Hf3GeSn2 (P-6m2)

Hf3GeSn2 was built from Si3GeSn2 (P3m1; itself made from Si by substitution) by replacing Si by Hf.

We optimised the atoms and lattice with plane-wave PBE in GPAW, keeping the symmetry. For comparison we relaxed it with rev-vdW-DF2 (VASP).

Computing times, on virtual CPUs of a shared server
Method | k-points | One run
PBE (GPAW) | 9×9×3 | 88 s on 2 CPUs
rev-vdW-DF2 (VASP) | 9×9×3 | not given
SCAN (VASP) | 9×9×3 | not given
One run is the wall time to compute the 6-atom cell from scratch, at fixed geometry with those k-points, plus any analysis of its bands, orbitals and charges, which differs between methods.

An atom moved by 1.5 Å as the cell relaxed, so its bonds may not be those that it was built with. The density of states is a broadened average over interpolated bands, and can be 20% or more from the value at the Fermi level itself.

The crystal is hexagonal (P-6m2). Its primitive cell in fractional coordinates:
a, b, c = 3.952, 3.952, 10.404 Å; α, β, γ = 90°, 90°, 120°
Hf 0 0 0.875
Hf 0.6667 0.3333 0.531
Hf 0.6667 0.3333 0.219
Ge 0 0 0.375
Sn 0.3333 0.6667 0.701
Sn 0.3333 0.6667 0.049

Property | Method and value
Formation energy (eV/atom) | PBE gives −0.170, rev-vdW-DF2 gives −0.201
Volume per atom (Å³) | PBE gives 23.45, rev-vdW-DF2 gives 22.92
Density of states at E_F (states/eV per atom) | PBE gives 0.46, rev-vdW-DF2 gives 0.45

It has no band gap in PBE, and the states at the Fermi level are mainly Hf d.